Crystal record: LiMg4B3N6 (Im-3m)

This crystal was modelled from LiCa4B3N6 (Im-3m) by replacing Ca by Mg.

Structure relaxed by r2SCAN in our DFT code. Also run on that structure: the hybrid HSE06@PBE (GPAW). Relaxed separately: PBEsol (our DFT code) and the machine-learned potential PET-OMat-S.

Computing times, on virtual CPUs of a shared Intel Xeon (Granite Rapids) server
Method | k-points | One run
r2SCAN (our DFT code) | 5×5×5 | 11 s on 1 CPU
PBEsol (our DFT code) | 5×5×5 | 6.4 s on 1 CPU
r2SCAN (our DFT code, second run) | 5×5×5 | 7.8 s on 1 CPU
HSE06@PBE (GPAW) | 3×3×3 | not given
PET-OMat-S | n/a | under 1 s on 1 CPU
One run is the wall time to compute the 14-atom cell from scratch, at fixed geometry with those k-points, plus any analysis of its bands, orbitals and charges, which differs between methods.

A machine-learned potential finds that this structure, once disturbed, distorts and gains at least 60 meV per atom.

The crystal is cubic, Im-3m (No. 229), with a = 6.625 Å. Its sites are Li 2a (0, 0, 0); B 6b (0, 0, 1/2); N 12e (0, 0, 0.302); Mg 8c (1/4, 1/4, 1/4). Li has 6 N at 2.00 Å; Mg has 6 N at 2.37 Å.

At 0 K, r2SCAN finds it unstable, with imaginary vibration at the zone centre (down to 195i cm⁻¹).

Property | Method and value
Band gap (eV) | r2SCAN gives 1.93, HSE06@PBE gives 2.45, PBEsol gives 1.27
Formation energy (eV/atom) | r2SCAN gives −0.911, PBEsol gives −0.798, PET-OMat-S gives −0.812
Volume per atom (Å³) | r2SCAN gives 10.38, PBEsol gives 10.35, PET-OMat-S gives 10.60
Mean static permittivity | r2SCAN gives 26.0
Bulk modulus (GPa) | PBEsol gives 108, PET-OMat-S gives 95
Harmonic-mean electron mass (m_e) | r2SCAN gives 0.316, PBEsol gives 0.293
Harmonic-mean hole mass (m_e) | r2SCAN gives 1.11, PBEsol gives 1.16
Mean electronic permittivity | r2SCAN gives 4.24
Shear modulus (GPa) | PBEsol gives 54, PET-OMat-S gives 51
Debye temperature from elasticity (K) | PBEsol gives 702, PET-OMat-S gives 685

In r2SCAN the gap is direct; the valence edge is mainly N p; the conduction edge is mainly Mg s and N s.